Crystal record: Na2BeSnP2 (P3m1)

Na2BeSnP2 was derived from Na2BeGeAs2 (P3m1) by replacing As by P, then replacing Ge by Sn.

Method
We optimised the atoms and lattice with plane-wave PBEsol in VASP, keeping the symmetry. For comparison we relaxed it with the hybrid HSE06 (VASP), the machine-learned potential SevenNet-l3i5 and r2SCAN (GPAW).

Computing times, on virtual CPUs of a shared Intel Xeon server
Method | k-points | One run
PBEsol (VASP) | 8×8×3 | not given
r2SCAN (GPAW) | 8×8×3 | 2.4 min on 2 CPUs
HSE06 (VASP) | 4×4×2 | not given
SevenNet-l3i5 | n/a | under 1 s on 1 CPU
One run is the wall time to compute the 6-atom cell from scratch, at fixed geometry with those k-points, plus any analysis of its bands, orbitals and charges, which differs between methods. Semilocal runs correct the energies, forces and stresses of HSE06 (VASP) for a coarse k-mesh, and a single run's time leaves them out.

The formation energy's elemental references include orthorhombic P. The HSE06 k-mesh is coarse, which can put its gap about 0.05 eV off.

Structure
The crystal is trigonal (P3m1). Its primitive cell in POSCAR format:
Na2BeSnP2
1.0
3.7435 0 0
-1.8718 3.242 0
0 0 10.376
Be Na Sn P
1 2 1 2
Direct
0.3333 0.6667 0.2113
0 0 0.0002
0 0 0.4208
0.6667 0.3333 0.6787
0.3333 0.6667 0.8095
0.6667 0.3333 0.214

Stability
At 0 K, PBEsol finds no imaginary vibration at the zone centre.

Properties
Band gap (eV): PBEsol gives 0.70, HSE06 gives 1.41, r2SCAN gives 1.17
Formation energy (eV/atom): PBEsol gives −0.356, HSE06 gives −0.410, SevenNet-l3i5 gives −0.368, r2SCAN gives −0.466
Volume per atom (Å³): PBEsol gives 20.99, HSE06 gives 21.31, SevenNet-l3i5 gives 21.11, r2SCAN gives 21.33
Mean static permittivity: PBEsol gives 14.4
Bulk modulus (GPa): PBEsol gives 42, SevenNet-l3i5 gives 42, r2SCAN gives 43
Harmonic-mean electron mass (m_e): PBEsol gives 0.399, HSE06 gives 0.409, r2SCAN gives 0.427
Harmonic-mean hole mass (m_e): PBEsol gives 0.29, HSE06 gives 0.30, r2SCAN gives 0.31
Long-wavelength refractive index: PBEsol gives 3.09

In PBEsol the gap is indirect; the valence edge is mainly P p.